Relaxed structures from a DFT study of interstitial Si in Y2O3 (Ia-3)

They can include metastable forms and reference structures, such as a clean host or a free molecule. Learned potentials proposed many of the starting structures, and made any amorphous part.

A periodic cell (O48SiY32, charge -1, net moment 1 μB), relaxed in HSE06:
81
Lattice="0 0 -10.6087 0 10.6087 0 10.6087 0 0" pbc="T T T"
O 9.025 9.181 -9.666
O 3.932 1.38 -9.614
O 6.755 3.933 -9.627
O 1.465 6.725 -9.586
O 9.385 1.672 -9.355
O 1.036 3.828 -9.29
O 6.339 6.755 -9.268
O 4.268 9.061 -9.253
O 6.675 1.013 -9.163
O 3.906 4.231 -9.165
O 9.194 6.263 -9.185
Y 5.344 2.656 -8.367
Y 10.513 7.858 -8.236
Si 0.887 10.471 -8.184
Y 2.276 5.263 -7.999
Y 7.602 5.261 -7.998
Y 8.369 10.574 -8.011
Y 3.408 10.566 -7.88
Y 10.563 2.629 -7.722
Y 5.372 7.904 -7.61
O 1.518 9.243 -7.127
O 1.498 1.077 -6.923
O 3.898 6.336 -6.866
O 9.216 4.22 -6.841
O 6.707 9.565 -6.83
O 4.378 1.513 -6.655
O 6.355 3.799 -6.729
O 0.965 6.594 -6.737
O 9.384 8.917 -6.662
O 9.15 1.341 -6.364
O 1.482 3.849 -6.396
O 6.781 6.628 -6.377
O 4.072 9.16 -6.243
Y 2.551 7.705 -5.511
Y 7.964 2.959 -5.352
Y 0.048 10.427 -5.44
Y 2.66 2.28 -5.34
Y 0.004 5.232 -5.327
Y 5.256 5.285 -5.346
Y 7.923 8.223 -5.289
Y 5.413 10.594 -5.276
O 3.787 3.899 -4.299
O 9.117 6.629 -4.271
O 6.844 1.374 -4.245
O 1.497 9.182 -4.205
O 1.043 1.43 -4.026
O 9.531 3.77 -3.967
O 4.244 6.776 -3.984
O 6.655 4.239 -3.865
O 1.369 6.333 -3.88
O 6.371 9.106 -3.915
O 9.258 9.513 -3.851
O 3.935 1.029 -3.833
Y 5.292 2.638 -3.029
Y 0.006 7.918 -3.012
Y 2.974 5.303 -2.724
Y 8.276 5.276 -2.702
Y 2.297 10.591 -2.687
Y 7.645 10.573 -2.682
Y 10.607 2.628 -2.388
Y 5.273 7.932 -2.368
O 9.211 1.064 -1.565
O 1.372 4.239 -1.549
O 6.636 6.313 -1.549
O 3.915 9.536 -1.518
O 6.317 1.441 -1.444
O 4.241 3.794 -1.417
O 9.545 6.764 -1.426
O 1.03 9.11 -1.35
O 1.466 1.379 -1.149
O 9.112 3.926 -1.121
O 3.762 6.682 -1.086
O 6.787 9.186 -1.105
Y 7.894 2.348 -0.093
Y 10.604 5.288 -0.061
Y 7.939 7.563 -0.05
Y 5.343 10.584 -0.061
Y 10.529 0.055 -0.05
Y 2.631 2.919 -0.013
Y 5.253 5.295 -0.039
Y 2.65 8.285 -0.049

A periodic cell (O48SiY32, charge -2), relaxed in HSE06:
81
Lattice="0 0 -10.6087 0 10.6087 0 10.6087 0 0" pbc="T T T"
Y 0.119 0.214 -10.482
Y 8.091 2.412 -10.546
O 3.959 1.417 -9.67
Si 0.416 3.194 -9.706
O 6.762 3.971 -9.582
O 1.443 6.684 -9.635
O 9.115 9.24 -9.589
O 6.32 6.842 -9.269
O 4.227 9.175 -9.269
O 3.883 4.271 -9.196
O 9.178 6.414 -9.2
O 6.664 1.056 -9.114
O 9.383 1.351 -9.052
O 1.304 1.822 -9.116
O 1.375 9.507 -9.122
Y 5.301 2.674 -8.361
Y 10.571 7.959 -8.36
Y 2.858 0.191 -8.08
Y 2.217 5.273 -8.067
Y 7.648 5.301 -8.006
Y 8.228 10.538 -7.966
Y 5.225 7.991 -7.664
Y 10.512 2.463 -7.318
O 3.856 6.351 -6.894
O 1.002 6.761 -6.756
O 6.601 9.535 -6.799
O 4.209 1.543 -6.731
O 6.316 3.834 -6.731
O 9.151 4.255 -6.718
O 9.51 9.069 -6.682
O 1.371 0.892 -6.575
O 1.45 3.875 -6.398
O 6.755 6.688 -6.395
O 3.753 9.268 -6.402
O 8.994 1.287 -6.226
Y 5.246 0.011 -5.359
Y 5.244 5.314 -5.408
Y 2.601 7.632 -5.402
Y 2.612 2.286 -5.28
Y 7.889 3.027 -5.3
Y 10.584 5.302 -5.324
Y 7.897 8.299 -5.321
Y 10.552 10.55 -5.228
O 6.742 1.397 -4.268
O 3.793 3.941 -4.321
O 9.117 6.711 -4.338
O 1.45 9.201 -4.282
O 9.524 3.824 -3.974
O 4.25 6.856 -4.025
O 6.315 9.166 -3.954
O 0.97 1.494 -3.927
O 6.613 4.299 -3.895
O 1.373 6.4 -3.898
O 3.905 1.06 -3.845
O 9.176 9.53 -3.776
Y 5.307 2.667 -3.033
Y 10.6 7.971 -3.011
Y 8.202 5.37 -2.76
Y 3.012 5.357 -2.734
Y 2.299 10.579 -2.701
Y 7.611 0.059 -2.635
Y 5.274 8.006 -2.356
Y 10.596 2.713 -2.271
O 1.368 4.384 -1.764
O 4.324 3.903 -1.478
O 6.629 6.414 -1.546
O 9.477 6.875 -1.467
O 3.927 9.583 -1.524
O 9.242 1.072 -1.442
O 6.363 1.54 -1.398
O 1.042 9.138 -1.385
O 8.893 4.046 -1.264
O 1.623 1.363 -1.241
O 3.797 6.729 -1.093
O 6.787 9.262 -1.099
Y 2.775 2.921 -0.182
Y 10.519 5.383 -0.183
Y 5.344 0.032 -0.019
Y 5.293 5.351 -0.039
Y 7.934 7.669 -0.04
Y 2.631 8.326 -0.03

A periodic cell (O48SiY32, charge +3, net moment 1 μB), relaxed in HSE06:
81
Lattice="0 0 -10.6087 0 10.6087 0 10.6087 0 0" pbc="T T T"
Y 7.898 2.297 -10.568
Y 0.016 5.374 -10.584
Y 0.031 10.567 -10.575
O 3.829 1.408 -9.602
O 6.785 3.931 -9.586
O 1.51 6.727 -9.608
O 9.119 9.209 -9.594
O 3.963 4.345 -9.256
O 6.363 6.814 -9.273
O 4.289 9.138 -9.267
O 1.089 3.882 -9.176
O 6.676 1.032 -9.133
O 9.527 1.448 -9.075
O 9.245 6.372 -9.117
O 1.393 9.562 -9.106
Y 0.031 7.945 -8.35
Y 5.246 2.704 -8.333
Y 2.492 5.407 -8.096
Y 8.221 10.467 -8.107
Y 7.599 5.327 -8.005
Y 3.051 10.607 -7.996
Y 0.073 2.68 -7.729
Y 5.331 7.979 -7.655
O 1.444 1.062 -6.779
O 9.202 4.241 -6.801
O 3.954 6.42 -6.831
O 6.712 9.562 -6.791
O 4.41 1.392 -6.735
O 6.293 3.859 -6.733
O 1.082 6.755 -6.733
O 9.562 9.147 -6.733
O 6.816 6.696 -6.374
O 3.816 9.225 -6.37
O 9.571 1.702 -5.752
O 0.962 3.554 -5.663
Y 2.926 2.365 -5.472
Y 7.715 3.061 -5.355
Y 5.267 5.349 -5.35
Y 10.518 5.547 -5.389
Y 0.141 10.352 -5.391
Y 2.707 7.614 -5.314
Y 7.925 8.305 -5.297
Y 5.303 10.555 -5.299
Si 10.564 2.608 -4.823
O 6.786 1.382 -4.314
O 3.852 3.95 -4.263
O 9.078 6.662 -4.226
O 1.569 9.245 -4.22
O 3.875 1.084 -3.863
O 0.848 1.617 -3.899
O 9.648 3.601 -3.908
O 1.34 6.372 -3.861
O 4.254 6.811 -3.948
O 6.391 9.124 -3.922
O 9.298 9.552 -3.856
O 6.731 4.267 -3.843
Y 5.299 2.658 -2.993
Y 0.017 7.962 -2.943
Y 7.653 0.014 -2.665
Y 2.984 5.316 -2.674
Y 2.358 0 -2.608
Y 8.273 5.338 -2.596
Y 5.314 7.975 -2.334
Y 10.603 2.658 -1.956
O 6.711 6.373 -1.544
O 3.932 9.595 -1.53
O 9.23 1.03 -1.376
O 6.373 1.508 -1.409
O 4.267 3.828 -1.427
O 1.386 4.289 -1.432
O 9.569 6.797 -1.378
O 1.061 9.143 -1.368
O 3.828 6.706 -1.089
O 6.811 9.25 -1.071
O 1.506 1.383 -1.007
O 9.108 3.945 -0.998
Y 5.338 5.328 -0.072
Y 5.313 0.017 -0.038
Y 2.723 3.042 -0.008
Y 7.941 7.623 -0.032
Y 2.7 8.314 -0.021

A periodic cell (O48SiY32, charge +4), relaxed in DD-RSH-CAM:
81
Lattice="0 0 -10.6087 0 10.6087 0 10.6087 0 0" pbc="T T T"
Y 7.902 2.292 -10.6
Y 2.727 3.031 -10.6
Y 10.603 5.371 -10.589
Y 0.026 10.561 -10.59
O 3.843 1.405 -9.585
O 6.787 3.918 -9.586
O 1.51 6.734 -9.606
O 9.119 9.198 -9.606
O 6.353 6.799 -9.258
O 4.277 9.133 -9.258
O 6.682 1.026 -9.162
O 3.947 4.297 -9.162
O 9.505 1.433 -9.095
O 1.126 3.89 -9.095
O 9.239 6.372 -9.12
O 1.39 9.56 -9.119
Y 5.315 2.662 -8.359
Y 0.01 7.966 -8.358
Y 2.419 5.484 -8.135
Y 8.211 10.448 -8.134
Y 7.59 5.327 -8
Y 3.039 10.605 -8
Y 0.01 2.662 -7.74
Y 5.315 7.966 -7.642
O 1.439 1.082 -6.793
O 9.191 4.242 -6.794
O 3.928 6.372 -6.801
O 6.701 9.561 -6.8
O 4.346 1.465 -6.721
O 6.283 3.858 -6.721
O 1.078 6.763 -6.745
O 9.551 9.168 -6.745
O 6.806 6.705 -6.372
O 3.824 9.227 -6.372
O 9.613 1.751 -5.739
O 1.016 3.572 -5.737
Y 10.512 5.562 -5.389
Y 0.118 10.369 -5.39
Y 2.898 2.254 -5.347
Y 7.731 3.069 -5.347
Y 5.306 5.377 -5.316
Y 2.707 7.617 -5.3
Y 7.922 8.315 -5.299
Y 5.324 10.556 -5.315
Si 0.01 2.661 -4.861
O 6.777 1.39 -4.32
O 3.853 3.933 -4.321
O 9.079 6.672 -4.223
O 1.551 9.259 -4.223
O 0.901 1.677 -3.946
O 9.726 3.644 -3.946
O 1.342 6.381 -3.869
O 4.248 6.798 -3.929
O 6.382 9.134 -3.929
O 9.288 9.552 -3.869
O 3.882 1.061 -3.834
O 6.747 4.263 -3.835
Y 5.315 2.662 -2.986
Y 0.01 7.966 -2.948
Y 7.646 0.007 -2.667
Y 2.984 5.315 -2.667
Y 8.275 5.349 -2.584
Y 2.354 10.583 -2.584
Y 5.315 7.966 -2.324
Y 0.01 2.662 -1.983
O 6.704 6.358 -1.518
O 3.925 9.575 -1.518
O 9.236 1.041 -1.393
O 6.372 1.492 -1.421
O 4.257 3.832 -1.421
O 1.393 4.282 -1.393
O 9.566 6.787 -1.375
O 1.064 9.145 -1.375
O 3.829 6.694 -1.076
O 6.8 9.238 -1.076
O 1.5 1.383 -1.011
O 9.13 3.94 -1.011
Y 5.306 0.003 -0.042
Y 5.323 5.32 -0.043
Y 7.931 7.609 -0.027
Y 2.698 8.324 -0.027

A periodic cell (O48SiY32, charge +2), relaxed in DD-RSH-CAM:
81
Lattice="0 0 -10.6087 0 10.6087 0 10.6087 0 0" pbc="T T T"
Y 5.372 0.001 -10.593
Y 5.29 5.3 -10.602
Y 7.865 7.512 -10.594
Y 2.699 3.081 -10.458
Si 0.988 0.988 -9.626
O 4.021 1.438 -9.596
O 6.817 3.937 -9.574
O 1.472 6.858 -9.525
O 9.013 9.116 -9.534
O 9.931 1.212 -9.439
O 1.173 9.93 -9.403
O 1.02 4.021 -9.176
O 6.303 6.774 -9.208
O 4.189 9.183 -9.206
O 6.857 1.091 -9.142
O 3.924 4.286 -9.082
O 9.231 6.353 -9.107
Y 5.393 2.685 -8.308
Y 10.544 7.931 -8.281
Y 3.081 0.157 -7.916
Y 7.62 5.318 -7.929
Y 2.305 5.394 -7.929
Y 8.341 10.576 -7.924
Y 5.294 7.984 -7.601
Y 0.157 2.699 -7.534
O 9.261 4.261 -6.792
O 3.93 6.393 -6.766
O 6.715 9.586 -6.804
O 4.285 1.532 -6.689
O 6.392 3.849 -6.683
O 1.04 6.819 -6.678
O 9.586 9.137 -6.653
O 1.438 1.019 -6.593
O 9.182 1.41 -6.425
O 3.823 9.261 -6.353
O 1.532 3.925 -6.329
O 6.788 6.714 -6.348
Y 5.301 0.012 -5.324
Y 7.984 3.014 -5.32
Y 0.012 5.291 -5.315
Y 5.318 5.319 -5.295
Y 2.685 7.62 -5.296
Y 7.948 8.297 -5.305
Y -0.001 0.023 -5.243
Y 2.684 2.306 -5.221
O 6.774 1.407 -4.311
O 9.121 6.66 -4.285
O 1.507 9.231 -4.262
O 3.848 3.931 -4.223
O 6.33 9.121 -3.955
O 9.587 3.811 -3.9
O 4.266 6.79 -3.9
O 3.937 1.04 -3.797
O 1.09 1.471 -3.756
O 6.713 4.266 -3.826
O 1.406 6.303 -3.84
O 9.232 9.549 -3.736
Y 0.019 7.866 -3.101
Y 5.318 2.686 -2.994
Y 7.512 0.02 -2.748
Y 8.297 5.31 -2.667
Y 2.335 10.543 -2.685
Y 3.013 5.294 -2.63
Y 10.575 2.691 -2.272
Y 5.309 7.949 -2.317
O 9.115 1.081 -1.599
O 6.659 6.329 -1.494
O 1.081 9.014 -1.5
O 3.963 9.587 -1.477
O 6.353 1.509 -1.383
O 4.261 3.823 -1.353
O 1.409 4.189 -1.432
O 9.549 6.878 -1.382
O 6.878 9.232 -1.065
O 9.136 3.963 -1.029
O 3.81 6.715 -1.028
O 1.211 1.174 -0.683
Y 10.077 10.076 -0.538
Y 7.93 2.336 -0.069
Y 0.022 5.371 -0.005
Y 2.691 8.342 -0.04

A periodic cell (O48SiY32, charge +1, net moment 1 μB), relaxed in DD-RSH-CAM:
81
Lattice="0 0 -10.6087 0 10.6087 0 10.6087 0 0" pbc="T T T"
Y 2.701 3.015 -10.572
Y 0.016 5.343 -10.554
Y 7.918 2.253 -10.545
Y 10.607 10.544 -10.533
O 3.845 1.377 -9.561
O 6.795 3.908 -9.557
O 1.478 6.729 -9.598
O 9.128 9.193 -9.551
O 1.052 3.816 -9.253
O 6.369 6.77 -9.251
O 9.583 1.469 -9.181
O 3.973 4.265 -9.169
O 4.265 9.111 -9.248
O 6.683 1.015 -9.126
O 9.232 6.354 -9.101
O 1.4 9.545 -9.093
Y 5.327 2.648 -8.345
Y 0.006 7.946 -8.319
Y 2.417 5.383 -8.059
Y 7.627 5.294 -7.965
Y 3.029 10.595 -7.966
Y 8.28 10.57 -7.958
Y 0.057 2.65 -7.565
Y 5.339 7.96 -7.634
O 3.983 6.389 -6.799
O 6.689 9.538 -6.756
O 1.445 1.029 -6.727
O 4.351 1.469 -6.725
O 6.343 3.813 -6.706
O 9.255 4.248 -6.742
O 1.108 6.845 -6.708
O 9.537 9.046 -6.695
O 1.726 4.033 -6.585
O 9.053 1.288 -6.369
O 6.824 6.675 -6.378
O 3.841 9.227 -6.369
Y 2.853 2.456 -5.493
Y 7.863 2.929 -5.376
Y 0.142 5.399 -5.433
Y 10.58 10.459 -5.385
Y 5.357 5.34 -5.3
Y 2.718 7.627 -5.301
Y 7.948 8.254 -5.289
Y 5.293 10.569 -5.286
Si 0.232 2.734 -4.494
O 6.747 1.351 -4.256
O 3.926 3.95 -4.294
O 9.174 6.564 -4.272
O 1.501 9.239 -4.258
O 3.794 1.109 -3.867
O 1.415 6.372 -3.858
O 4.28 6.785 -3.923
O 6.35 9.103 -3.912
O 9.523 3.448 -3.779
O 6.753 4.23 -3.839
O 9.215 9.47 -3.83
O 0.494 1.323 -3.685
Y 5.31 2.64 -3.011
Y 0.012 7.92 -3
Y 2.983 5.263 -2.68
Y 8.307 5.283 -2.62
Y 2.284 10.581 -2.63
Y 7.627 10.589 -2.645
Y 5.3 7.941 -2.304
Y 10.584 2.624 -1.83
O 6.716 6.333 -1.522
O 3.908 9.571 -1.522
O 6.345 1.466 -1.39
O 4.265 3.808 -1.413
O 1.401 4.288 -1.387
O 9.558 6.775 -1.39
O 1.044 9.11 -1.383
O 9.181 0.977 -1.337
O 3.827 6.674 -1.057
O 6.786 9.207 -1.054
O 1.518 1.345 -0.964
O 9.086 3.936 -0.949
Y 5.334 5.292 -0.043
Y 7.96 7.598 -0.008
Y 2.665 8.303 -0.026
Y 5.3 10.595 -0.022

A periodic cell (O48SiY32), relaxed in DD-RSH-CAM:
81
Lattice="0 0 -10.6087 0 10.6087 0 10.6087 0 0" pbc="T T T"
Y 7.936 2.256 -10.555
Y 2.702 3.023 -10.55
Y 0.014 5.347 -10.529
Y 0.003 10.561 -10.54
O 3.853 1.38 -9.556
O 6.796 3.907 -9.561
O 1.484 6.733 -9.58
O 9.143 9.183 -9.574
O 6.365 6.771 -9.259
O 4.269 9.104 -9.26
O 9.58 1.464 -9.196
O 1.055 3.823 -9.222
O 3.98 4.268 -9.156
O 6.675 1.012 -9.147
O 9.227 6.371 -9.094
O 1.407 9.54 -9.105
Y 5.34 2.646 -8.333
Y 0.011 7.954 -8.304
Y 7.628 5.292 -7.963
Y 2.408 5.377 -8.041
Y 8.258 10.547 -7.99
Y 3.034 10.594 -7.969
Y 5.333 7.951 -7.636
Y 0.042 2.639 -7.53
O 1.451 0.998 -6.78
O 9.251 4.274 -6.765
O 3.981 6.386 -6.798
O 6.678 9.524 -6.768
O 4.35 1.472 -6.72
O 6.364 3.812 -6.702
O 1.105 6.824 -6.694
O 9.535 9.053 -6.695
O 1.726 4.023 -6.566
O 8.959 1.26 -6.449
O 6.825 6.677 -6.383
O 3.846 9.225 -6.372
Y 2.822 2.453 -5.468
Y 7.928 2.924 -5.367
Y 0.163 5.352 -5.39
Y 10.549 10.55 -5.381
Y 5.369 5.332 -5.299
Y 2.707 7.634 -5.298
Y 7.956 8.257 -5.297
Y 5.301 10.578 -5.293
Si 0.261 2.735 -4.461
O 6.762 1.349 -4.252
O 3.957 3.937 -4.313
O 9.177 6.565 -4.27
O 1.489 9.255 -4.277
O 3.804 1.095 -3.866
O 4.274 6.776 -3.926
O 6.344 9.101 -3.917
O 9.479 3.471 -3.753
O 6.75 4.239 -3.831
O 1.418 6.404 -3.843
O 9.196 9.473 -3.835
O 0.462 1.261 -3.63
Y 5.322 2.642 -3.022
Y 0.007 7.939 -3.013
Y 2.953 5.217 -2.708
Y 8.321 5.27 -2.623
Y 2.26 10.595 -2.642
Y 7.634 10.592 -2.643
Y 5.293 7.931 -2.311
Y 0.019 2.665 -1.859
O 6.715 6.33 -1.523
O 3.902 9.565 -1.531
O 6.347 1.466 -1.395
O 4.264 3.798 -1.416
O 9.565 6.778 -1.39
O 1.043 9.117 -1.391
O 9.187 0.986 -1.345
O 1.418 4.325 -1.324
O 3.823 6.665 -1.063
O 6.782 9.206 -1.054
O 1.534 1.361 -0.948
O 9.1 3.946 -0.93
Y 5.33 5.289 -0.051
Y 7.965 7.593 -0.017
Y 2.661 8.3 -0.035
Y 5.291 10.6 -0.036

A periodic cell (O48SiY32, charge -1, net moment 1 μB), relaxed in DD-RSH-CAM:
81
Lattice="0 0 -10.6087 0 10.6087 0 10.6087 0 0" pbc="T T T"
O 9.026 9.18 -9.659
O 3.945 1.386 -9.617
O 6.752 3.926 -9.625
O 1.466 6.726 -9.583
O 9.38 1.672 -9.352
O 1.04 3.833 -9.287
O 6.342 6.746 -9.266
O 4.266 9.068 -9.255
O 6.674 1.017 -9.173
O 3.905 4.229 -9.17
O 9.193 6.267 -9.187
Y 5.346 2.654 -8.37
Y 10.517 7.856 -8.232
Si 0.89 10.478 -8.156
Y 2.275 5.263 -8
Y 7.597 5.263 -7.999
Y 8.365 10.575 -8.013
Y 3.415 10.566 -7.886
Y 10.558 2.634 -7.717
Y 5.372 7.902 -7.613
O 1.505 9.258 -7.131
O 1.484 1.07 -6.914
O 3.892 6.344 -6.86
O 9.21 4.221 -6.834
O 6.71 9.556 -6.82
O 4.369 1.503 -6.664
O 6.356 3.807 -6.732
O 0.969 6.593 -6.737
O 9.383 8.921 -6.657
O 9.152 1.343 -6.366
O 1.48 3.845 -6.399
O 6.772 6.631 -6.38
O 4.069 9.161 -6.257
Y 2.547 7.708 -5.515
Y 7.965 2.964 -5.355
Y 0.045 10.426 -5.427
Y 2.659 2.275 -5.337
Y 0.006 5.229 -5.328
Y 5.254 5.287 -5.346
Y 7.921 8.224 -5.289
Y 5.41 10.591 -5.278
O 3.792 3.895 -4.301
O 9.123 6.63 -4.269
O 6.839 1.374 -4.249
O 1.489 9.18 -4.205
O 1.05 1.429 -4.02
O 9.53 3.772 -3.962
O 4.25 6.766 -3.975
O 6.66 4.236 -3.871
O 1.37 6.336 -3.884
O 6.369 9.111 -3.914
O 9.252 9.507 -3.854
O 3.93 1.028 -3.84
Y 5.29 2.634 -3.04
Y 0.005 7.918 -3.013
Y 2.978 5.302 -2.726
Y 8.283 5.276 -2.701
Y 2.288 10.591 -2.686
Y 7.638 10.572 -2.683
Y 0.002 2.627 -2.378
Y 5.277 7.932 -2.361
O 9.209 1.064 -1.565
O 6.32 1.438 -1.452
O 1.375 4.24 -1.542
O 6.644 6.316 -1.541
O 3.911 9.532 -1.517
O 4.244 3.799 -1.427
O 9.544 6.758 -1.425
O 1.039 9.116 -1.352
O 1.463 1.384 -1.149
O 9.119 3.923 -1.123
O 3.774 6.679 -1.091
O 6.783 9.183 -1.11
Y 7.897 2.339 -0.093
Y 10.607 5.289 -0.058
Y 2.66 8.275 -0.062
Y 5.347 10.585 -0.065
Y 10.526 0.062 -0.049
Y 2.635 2.928 -0.017
Y 5.257 5.29 -0.041
Y 7.94 7.567 -0.046

A periodic cell (O48SiY32, charge -2), relaxed in DD-RSH-CAM:
81
Lattice="0 0 -10.6087 0 10.6087 0 10.6087 0 0" pbc="T T T"
Y 0.119 0.214 -10.478
Y 8.09 2.406 -10.546
O 3.963 1.416 -9.665
Si 0.423 3.193 -9.708
O 6.761 3.967 -9.578
O 1.438 6.687 -9.627
O 9.113 9.232 -9.58
O 6.321 6.835 -9.264
O 4.225 9.181 -9.267
O 3.885 4.266 -9.197
O 9.173 6.415 -9.204
O 6.666 1.057 -9.117
O 9.377 1.337 -9.054
O 1.288 1.831 -9.123
O 1.376 9.511 -9.127
Y 5.304 2.674 -8.361
Y 10.57 7.96 -8.365
Y 2.858 0.192 -8.082
Y 2.22 5.277 -8.061
Y 7.64 5.302 -8.004
Y 8.229 10.534 -7.964
Y 5.218 7.989 -7.661
Y 10.51 2.463 -7.309
O 3.853 6.35 -6.886
O 1.005 6.755 -6.763
O 6.598 9.53 -6.795
O 4.199 1.538 -6.737
O 6.318 3.84 -6.732
O 9.144 4.258 -6.707
O 9.506 9.075 -6.685
O 1.372 0.902 -6.575
O 1.444 3.874 -6.395
O 6.748 6.697 -6.396
O 3.76 9.261 -6.399
O 9.002 1.293 -6.229
Y 5.241 0.011 -5.362
Y 5.247 5.316 -5.405
Y 2.602 7.626 -5.403
Y 2.613 2.287 -5.277
Y 7.892 3.029 -5.298
Y 10.585 5.303 -5.321
Y 7.898 8.307 -5.32
Y 10.551 10.55 -5.227
O 6.734 1.4 -4.269
O 3.803 3.939 -4.319
O 9.121 6.719 -4.336
O 1.443 9.197 -4.285
O 9.519 3.834 -3.971
O 4.247 6.851 -4.022
O 3.902 1.061 -3.853
O 0.977 1.485 -3.924
O 6.619 4.296 -3.9
O 1.378 6.406 -3.906
O 6.315 9.174 -3.95
O 9.173 9.53 -3.779
Y 5.306 2.667 -3.039
Y 10.601 7.971 -3.017
Y 8.207 5.372 -2.762
Y 3.014 5.357 -2.737
Y 2.297 10.575 -2.704
Y 7.605 0.061 -2.634
Y 5.274 8.003 -2.352
Y 10.6 2.718 -2.271
O 1.372 4.383 -1.771
O 4.327 3.908 -1.482
O 6.632 6.415 -1.537
O 9.476 6.872 -1.468
O 3.925 9.578 -1.518
O 9.24 1.079 -1.436
O 6.36 1.531 -1.407
O 1.051 9.14 -1.392
O 8.898 4.047 -1.268
O 1.623 1.361 -1.243
O 3.804 6.729 -1.093
O 6.785 9.256 -1.102
Y 2.793 2.914 -0.189
Y 10.517 5.388 -0.187
Y 5.348 0.032 -0.021
Y 5.293 5.351 -0.035
Y 7.932 7.663 -0.036
Y 2.63 8.328 -0.029

A periodic cell (O48SiY32, charge +3, net moment 1 μB), relaxed in DD-RSH-CAM:
81
Lattice="0 0 -10.6087 0 10.6087 0 10.6087 0 0" pbc="T T T"
Y 7.895 2.292 -10.569
Y 0.013 5.37 -10.584
Y 0.037 10.566 -10.577
O 3.834 1.414 -9.595
O 6.779 3.925 -9.579
O 1.505 6.73 -9.609
O 9.126 9.206 -9.596
O 3.959 4.345 -9.263
O 6.37 6.807 -9.271
O 4.281 9.144 -9.265
O 1.09 3.886 -9.166
O 6.679 1.029 -9.147
O 9.525 1.442 -9.064
O 9.242 6.377 -9.126
O 1.398 9.554 -9.117
Y 0.032 7.944 -8.351
Y 5.247 2.702 -8.333
Y 2.492 5.416 -8.104
Y 8.222 10.465 -8.115
Y 7.601 5.328 -8
Y 3.049 10.606 -7.992
Y 0.066 2.681 -7.72
Y 5.333 7.98 -7.654
O 1.445 1.064 -6.778
O 9.201 4.246 -6.795
O 3.95 6.431 -6.834
O 6.717 9.558 -6.789
O 4.398 1.393 -6.735
O 6.3 3.86 -6.733
O 1.085 6.753 -6.737
O 9.558 9.155 -6.74
O 6.804 6.699 -6.378
O 3.83 9.224 -6.374
O 9.584 1.721 -5.735
O 0.951 3.535 -5.647
Y 2.916 2.353 -5.461
Y 5.26 5.346 -5.356
Y 10.532 5.54 -5.39
Y 0.129 10.359 -5.39
Y 7.724 3.07 -5.348
Y 2.708 7.619 -5.316
Y 7.925 8.302 -5.3
Y 5.308 10.561 -5.304
Si 10.564 2.609 -4.809
O 6.779 1.388 -4.31
O 3.858 3.944 -4.257
O 9.092 6.657 -4.229
O 1.558 9.247 -4.222
O 3.873 1.085 -3.866
O 0.827 1.618 -3.897
O 9.658 3.593 -3.907
O 1.348 6.381 -3.867
O 4.249 6.806 -3.949
O 6.395 9.131 -3.922
O 9.289 9.54 -3.861
O 6.735 4.269 -3.846
Y 5.299 2.66 -3.001
Y 0.017 7.962 -2.949
Y 7.65 0.012 -2.662
Y 2.99 5.318 -2.674
Y 2.353 -0.001 -2.612
Y 8.279 5.339 -2.598
Y 5.316 7.974 -2.333
Y 10.602 2.656 -1.955
O 6.719 6.375 -1.539
O 3.925 9.591 -1.528
O 9.227 1.032 -1.363
O 6.373 1.5 -1.415
O 4.266 3.834 -1.431
O 1.391 4.285 -1.423
O 9.564 6.791 -1.384
O 1.068 9.149 -1.375
O 3.841 6.709 -1.093
O 6.802 9.246 -1.074
O 1.503 1.382 -1.01
O 9.111 3.943 -1.001
Y 5.34 5.326 -0.07
Y 5.309 0.018 -0.037
Y 2.721 3.043 -0.009
Y 7.944 7.62 -0.032
Y 2.699 8.315 -0.025

A periodic cell (O48SiY32, charge +3, net moment 1 μB), relaxed in HSE06:
81
Lattice="0 0 -10.6087 0 10.6087 0 10.6087 0 0" pbc="T T T"
Y 2.64 2.953 -10.594
Y 5.267 5.297 -10.59
Y 2.694 8.254 -10.605
O 3.933 1.379 -9.58
O 6.779 3.932 -9.578
O 1.442 6.732 -9.524
O 9.129 9.165 -9.545
O 6.836 1.081 -9.16
O 0.991 3.823 -9.227
O 9.178 6.2 -9.216
O 6.313 6.781 -9.2
O 4.299 9.103 -9.227
O 3.894 4.235 -9.102
O 1.406 9.767 -8.996
O 10.163 1.037 -8.905
Y 5.346 2.711 -8.312
Y 10.445 7.688 -8.249
Si 0.484 0.045 -8.001
Y 3.344 0.006 -7.951
Y 2.309 5.31 -7.95
Y 7.579 5.362 -7.906
Y 8.184 10.54 -7.928
Y 5.295 7.888 -7.568
Y 10.558 2.892 -7.547
O 10.253 9.647 -7.057
O 1.396 0.962 -7.009
O 3.876 6.342 -6.779
O 4.308 1.501 -6.663
O 6.329 3.825 -6.678
O 9.179 4.317 -6.749
O 1.042 6.758 -6.659
O 6.736 9.52 -6.727
O 9.11 1.408 -6.367
O 1.461 3.88 -6.34
O 6.657 6.648 -6.262
O 3.873 9.221 -6.318
Y 2.708 2.333 -5.275
Y 7.91 3.008 -5.282
Y 5.232 5.269 -5.282
Y 10.561 5.345 -5.26
Y 2.629 7.625 -5.29
Y 7.822 8.121 -5.205
Y 5.329 10.595 -5.235
Y 10.52 0.092 -5.064
O 6.795 1.365 -4.235
O 3.76 3.896 -4.234
O 9.079 6.656 -4.186
O 1.442 9.27 -4.237
O 1.079 1.53 -3.948
O 9.539 3.794 -3.913
O 4.215 6.777 -3.903
O 6.306 9.096 -3.884
O 9.179 9.526 -3.853
O 3.925 1.042 -3.812
O 6.639 4.245 -3.795
O 1.357 6.356 -3.797
Y 5.274 2.665 -2.985
Y 10.598 7.903 -2.994
Y 7.564 10.577 -2.665
Y 2.97 5.294 -2.633
Y 8.26 5.275 -2.629
Y 2.36 10.591 -2.647
Y 0.007 2.681 -2.304
Y 5.281 7.91 -2.296
O 9.179 1.047 -1.464
O 1.383 4.215 -1.485
O 6.646 6.321 -1.472
O 3.935 9.545 -1.464
O 6.322 1.491 -1.397
O 4.234 3.798 -1.358
O 9.542 6.79 -1.384
O 1.086 9.037 -1.365
O 1.449 1.311 -1.059
O 6.806 9.213 -1.051
O 9.123 3.896 -1.047
O 3.772 6.678 -1.014
Y 10.52 10.466 -0.256
Y 7.814 2.382 -0.131
Y 0.006 5.304 -0.054
Y 7.918 7.559 -0.003
Y 5.34 10.574 -0.043
